Relaxed structures: SnSi5C6

Biaxial strain was applied to SnSi5C6 in the (0001) plane. Positive strain is tensile. Indices refer to the conventional cell of the ordered crystal (P3m1). The atoms and the rest of the lattice relaxed, so that the only stress is the imposed one.

SnSi5C6 (P3m1), -1.5% biaxial strain in the (0001) plane, relaxed in PBE (VASP):
{"group": "P3m1", "cell": {"a": 3.13, "c": 15.724}, "sites": [["C", "1a", 0, 0, 0.1415], ["C", "1a", 0, 0, 0.622], ["C", "1b", "1/3", "2/3", 0.4609], ["C", "1b", "1/3", "2/3", 0.7824], ["C", "1c", "2/3", "1/3", 0.3005], ["C", "1c", "2/3", "1/3", 0.9396], ["Si", "1a", 0, 0, 0.5012], ["Si", "1b", "1/3", "2/3", 0.3405], ["Si", "1b", "1/3", "2/3", 0.662], ["Si", "1c", "2/3", "1/3", 0.1799], ["Si", "1c", "2/3", "1/3", 0.8223], ["Sn", "1a", 0, 0, 0.001]]}

SnSi5C6 (P3m1), -3% biaxial strain in the (0001) plane, relaxed in PBE (VASP):
{"group": "P3m1", "cell": {"a": 3.082, "c": 15.781}, "sites": [["C", "1a", 0, 0, 0.1414], ["C", "1a", 0, 0, 0.6216], ["C", "1b", "1/3", "2/3", 0.4606], ["C", "1b", "1/3", "2/3", 0.7819], ["C", "1c", "2/3", "1/3", 0.3003], ["C", "1c", "2/3", "1/3", 0.9389], ["Si", "1a", 0, 0, 0.5015], ["Si", "1b", "1/3", "2/3", 0.3409], ["Si", "1b", "1/3", "2/3", 0.6622], ["Si", "1c", "2/3", "1/3", 0.1804], ["Si", "1c", "2/3", "1/3", 0.8224], ["Sn", "1a", 0, 0, 0.0018]]}

SnSi5C6 (P3m1), -4.5% biaxial strain in the (0001) plane, relaxed in PBE (VASP):
{"group": "P3m1", "cell": {"a": 3.034, "c": 15.841}, "sites": [["C", "1a", 0, 0, 0.1413], ["C", "1a", 0, 0, 0.6211], ["C", "1b", "1/3", "2/3", 0.4603], ["C", "1b", "1/3", "2/3", 0.7813], ["C", "1c", "2/3", "1/3", 0.3001], ["C", "1c", "2/3", "1/3", 0.9382], ["Si", "1a", 0, 0, 0.5018], ["Si", "1b", "1/3", "2/3", 0.3414], ["Si", "1b", "1/3", "2/3", 0.6623], ["Si", "1c", "2/3", "1/3", 0.181], ["Si", "1c", "2/3", "1/3", 0.8225], ["Sn", "1a", 0, 0, 0.0026]]}

SnSi5C6 (P3m1), -4.5% biaxial strain in the (0001) plane, other dimensions held, relaxed in PBE (VASP):
{"group": "P3m1", "cell": {"a": 3.034, "c": 15.664}, "sites": [["C", "1a", 0, 0, 0.1413], ["C", "1a", 0, 0, 0.6213], ["C", "1b", "1/3", "2/3", 0.4604], ["C", "1b", "1/3", "2/3", 0.7815], ["C", "1c", "2/3", "1/3", 0.3002], ["C", "1c", "2/3", "1/3", 0.9384], ["Si", "1a", 0, 0, 0.5016], ["Si", "1b", "1/3", "2/3", 0.3411], ["Si", "1b", "1/3", "2/3", 0.6622], ["Si", "1c", "2/3", "1/3", 0.1807], ["Si", "1c", "2/3", "1/3", 0.8223], ["Sn", "1a", 0, 0, 0.0026]]}
